Relaxed structures: GeSi3O8

In GeSi3O8, one Si atom in 6 (site 1 of 2) was replaced by Al or Sn. All runs used one cell of 24 atoms, in which the atoms and the lattice relaxed.

Sn substituting for Si (site 1 of 2) in GeSi3O8 (C2), 1 in 6, relaxed in r2SCAN (VASP):
{"group": "C2", "cell": {"a": 15.802, "b": 7.129, "c": 7.164, "beta": 116.74}, "sites": [["Ge", "4c", 0.2491, 0.9394, 0.2507], ["O", "4c", 0.028, 0.1989, 0.7045], ["O", "4c", 0.0394, 0.7123, 0.241], ["O", "4c", 0.093, 0.9431, 0.5483], ["O", "4c", 0.1103, 0.4098, 0.0397], ["O", "4c", 0.1471, 0.0455, 0.0638], ["O", "4c", 0.1582, 0.5967, 0.6252], ["O", "4c", 0.2151, 0.2683, 0.8711], ["O", "4c", 0.222, 0.8258, 0.4316], ["Si", "2b", 0, 0.0674, 0.5], ["Si", "4c", 0.1254, 0.2316, 0.9186], ["Si", "4c", 0.1286, 0.7681, 0.4582], ["Sn", "2a", 0, 0.5534, 0]]}

Sn substituting for Si (site 1 of 2) in GeSi3O8 (C2), 1 in 6, relaxed in PBEsol (Quantum ESPRESSO):
{"group": "C2", "cell": {"a": 15.903, "b": 7.15, "c": 7.18, "beta": 116.7}, "sites": [["Ge", "4c", 0.2493, 0.4412, 0.7509], ["O", "4c", 0.0281, 0.6984, 0.2043], ["O", "4c", 0.0387, 0.2127, 0.7385], ["O", "4c", 0.0931, 0.4423, 0.0473], ["O", "4c", 0.1108, 0.9109, 0.5392], ["O", "4c", 0.1474, 0.5463, 0.5636], ["O", "4c", 0.1575, 0.0961, 0.1231], ["O", "4c", 0.2155, 0.7687, 0.3709], ["O", "4c", 0.2221, 0.3257, 0.9312], ["Si", "2a", 0, 0.5655, 0], ["Si", "4c", 0.1257, 0.7322, 0.4173], ["Si", "4c", 0.1284, 0.2675, 0.9553], ["Sn", "2b", 0, 0.0506, 0.5]]}
